Relaxed structures: SnGe5C2

One point defect at a time was put into SnGe5C2: Ge-on-C antisite (next to 4 Ge); Sn vacancy. The perfect cell has 32 atoms. Its lattice was held, and the atoms relaxed.

SnGe5C2 (P1), relaxed in r2SCAN:
32
Lattice="-6.0214 -5.5619 -0.0141 -4.9404 1.8534 -6.43 7.1004 -1.8525 -6.4009" pbc="T T T"
Ge 1.984 0.001 -12.518
Ge -0.935 -3.707 -11.023
C 1.082 0.001 -10.707
Ge -4.257 -3.707 -9.819
Ge 1.764 -1.853 -9.805
C -2.273 -3.707 -9.503
C 3.748 -1.853 -9.489
C -2.273 0 -9.504
Sn -7.883 -3.708 -8.355
Sn -1.863 -5.561 -8.341
Sn -1.862 -1.854 -8.341
Ge 0.606 -5.561 -7.612
Ge -5.415 -3.708 -7.626
Ge 0.606 -1.853 -7.612
Ge 0.903 -3.707 -6.102
Ge -5.117 -1.854 -6.116
Ge 0.904 0 -6.102
Ge -2.73 -5.561 -5.909
Ge -8.75 -3.708 -5.923
Ge 3.291 -3.707 -5.894
Ge -2.729 -1.854 -5.909
Ge -2.015 -3.708 -4.607
Ge 4.006 -1.853 -4.593
Ge -2.015 0 -4.608
C 0.002 -3.707 -4.291
C -6.019 -1.854 -4.306
C 0.002 0 -4.291
Ge -5.337 -3.708 -3.404
Ge 0.684 -1.853 -3.389
C -3.353 -3.708 -3.088
Sn -2.942 -1.854 -1.925
Ge -0.474 -1.854 -1.197

SnGe5C2 (P1), relaxed in PBEsol:
32
Lattice="-5.9993 -5.5421 -0.0126 -4.9215 1.8478 -6.4332 7.0749 -1.8445 -6.4047" pbc="T T T"
Ge 1.967 0.003 -12.508
Ge -0.922 -3.692 -11.02
C 1.081 0.003 -10.697
Ge -4.243 -3.692 -9.832
Ge 1.756 -1.844 -9.819
C -2.264 -3.693 -9.516
C 3.735 -1.845 -9.502
C -2.263 0.002 -9.516
Sn -1.862 -5.539 -8.356
Sn -7.86 -3.693 -8.37
Sn -1.861 -1.845 -8.356
Ge 0.61 -5.54 -7.617
Ge -5.388 -3.694 -7.631
Ge 0.611 -1.846 -7.617
Ge 0.89 -3.693 -6.089
Ge -5.108 -1.847 -6.103
Ge 0.891 0.001 -6.089
Ge -2.716 -5.54 -5.92
Ge -8.715 -3.694 -5.934
Ge 3.282 -3.693 -5.906
Ge -2.716 -1.846 -5.92
Ge -1.999 -3.693 -4.601
Ge 4 -1.845 -4.587
Ge -1.998 0.001 -4.602
C 0.004 -3.693 -4.277
C -5.994 -1.846 -4.292
C 0.004 0.001 -4.278
Ge -5.319 -3.694 -3.413
Ge 0.679 -1.846 -3.4
C -3.34 -3.694 -3.097
Sn -2.938 -1.847 -1.937
Ge -0.466 -1.847 -1.198

A neutral Ge-on-C antisite (next to 4 Ge) in SnGe5C2 (P1), 32-atom cell, relaxed in r2SCAN:
32
Lattice="-6.0214 -5.5619 -0.0141 -4.9404 1.8534 -6.43 7.1004 -1.8525 -6.4009" pbc="T T T"
Ge 1.964 0.043 -12.539
Ge -0.931 -3.706 -10.999
C 1.075 0.006 -10.715
Ge -4.26 -3.726 -9.849
Ge 1.693 -1.832 -9.808
C -2.285 -3.712 -9.499
C 3.632 -1.841 -9.452
C -2.215 -0.074 -9.455
Sn -1.83 -5.558 -8.364
Sn -7.92 -3.72 -8.374
Sn -1.825 -1.904 -8.293
Ge -5.45 -3.667 -7.725
Ge 0.613 -5.502 -7.607
Ge 0.628 -1.926 -7.642
Ge 1.029 0.012 -6.379
Ge 0.936 -3.712 -6.071
Ge -5.184 -1.898 -6.114
Ge -8.796 -3.646 -5.95
Ge -2.654 -5.557 -5.921
Ge 3.322 -3.714 -5.889
Ge -2.812 -1.924 -5.927
Ge -2.344 -0.004 -4.664
Ge -1.992 -3.701 -4.582
Ge 4.001 -1.864 -4.58
C 0.033 -3.781 -4.28
C -6.017 -1.783 -4.286
Ge -0.025 0.003 -4.265
Ge -5.247 -3.457 -3.306
Ge 0.762 -2.101 -3.293
C -3.278 -3.641 -3.036
Sn -2.865 -1.796 -1.897
Ge -0.417 -1.875 -1.144

A neutral Ge-on-C antisite (next to 4 Ge) in SnGe5C2 (P1), 32-atom cell, relaxed in PBEsol:
32
Lattice="-5.9993 -5.5421 -0.0126 -4.9215 1.8478 -6.4332 7.0749 -1.8445 -6.4047" pbc="T T T"
Ge -4.052 -5.49 -12.543
Ge -0.918 -3.69 -10.993
C 1.072 0.008 -10.708
Ge -4.245 -3.719 -9.858
Ge 1.681 -1.816 -9.816
C -2.277 -3.699 -9.511
C 3.616 -1.831 -9.465
C -2.201 -0.078 -9.467
Sn -1.825 -5.538 -8.381
Sn -7.908 -3.705 -8.395
Sn -1.82 -1.902 -8.304
Ge -5.437 -3.648 -7.732
Ge 0.616 -5.48 -7.614
Ge 0.632 -1.926 -7.64
Ge -5.317 -0.017 -7.574
Ge 1.014 0.016 -6.369
Ge 0.929 -3.703 -6.057
Ge -5.185 -1.892 -6.102
Ge -8.758 -3.622 -5.964
Ge -2.637 -5.536 -5.932
Ge 3.319 -3.703 -5.904
Ge -2.807 -1.928 -5.939
Ge -2.343 -0.004 -4.673
Ge -1.972 -3.689 -4.579
Ge 3.993 -1.858 -4.58
C 0.035 -3.777 -4.27
C -5.995 -1.766 -4.272
Ge -0.03 0.005 -4.242
Ge -5.22 -3.425 -3.309
Ge 0.764 -2.109 -3.298
C -3.258 -3.622 -3.045
Sn -2.845 -1.781 -1.909

A neutral Sn vacancy in SnGe5C2 (P1), 32-atom cell, relaxed in r2SCAN:
31
Lattice="-6.0214 -5.5619 -0.0141 -4.9404 1.8534 -6.43 7.1004 -1.8525 -6.4009" pbc="T T T"
Ge 1.988 0.008 -12.486
Ge -0.905 -3.684 -11.011
C 1.062 -0.023 -10.691
Ge -4.141 -3.684 -9.783
Ge 1.654 -1.871 -9.819
C -2.224 -3.905 -9.618
C 3.655 -1.901 -9.469
Sn -1.865 -5.587 -8.363
Sn -7.834 -3.671 -8.368
Ge 0.601 -5.54 -7.591
Ge -5.351 -3.741 -7.626
Ge -0.041 -1.856 -7.477
Ge -4.908 -1.859 -6.19
Ge 0.831 -3.659 -6.068
Ge -2.36 -1.858 -6.145
Ge 0.822 -0.049 -6.049
Ge -2.79 -5.595 -5.929
Ge -8.756 -3.711 -5.939
Ge 3.229 -3.678 -5.92
Ge -1.983 -3.71 -4.585
Ge -2.031 -0.016 -4.565
Ge 4.004 -1.892 -4.508
C -5.945 -1.856 -4.363
C 0.038 -3.751 -4.228
C -0.02 0.072 -4.222
Ge -5.323 -3.69 -3.393
Ge 0.768 -1.858 -3.341
C 2.68 -1.642 -3.158
C -3.337 -3.659 -3.104
Sn -2.926 -1.854 -1.917
Ge -0.44 -1.84 -1.198

A neutral Sn vacancy in SnGe5C2 (P1), 32-atom cell, relaxed in PBEsol:
31
Lattice="-5.9993 -5.5421 -0.0126 -4.9215 1.8478 -6.4332 7.0749 -1.8445 -6.4047" pbc="T T T"
Ge 1.984 0.017 -12.473
Ge -0.885 -3.657 -11.007
C 1.074 -0.008 -10.678
Ge -4.121 -3.662 -9.794
Ge 1.663 -1.86 -9.827
C -2.199 -3.873 -9.613
C 3.648 -1.892 -9.479
Sn -1.85 -5.565 -8.372
Sn -7.8 -3.656 -8.374
Ge 0.621 -5.506 -7.587
Ge -5.315 -3.743 -7.621
Ge -0.129 -1.85 -7.561
Ge -4.902 -1.857 -6.169
Ge -2.373 -1.852 -6.169
Ge 0.803 -3.598 -6.074
Ge 0.796 -0.099 -6.054
Ge -2.786 -5.583 -5.939
Ge -8.707 -3.698 -5.938
Ge 3.209 -3.655 -5.933
Ge -1.975 -3.691 -4.582
Ge -2.015 -0.032 -4.555
Ge 4.007 -1.885 -4.496
C -5.919 -1.845 -4.353
C 0.036 -3.725 -4.223
C -0.014 0.051 -4.212
Ge -5.301 -3.685 -3.401
Ge 0.762 -1.849 -3.35
C 2.679 -1.646 -3.153
C -3.323 -3.649 -3.107
Sn -2.916 -1.848 -1.923
Ge -0.43 -1.831 -1.192
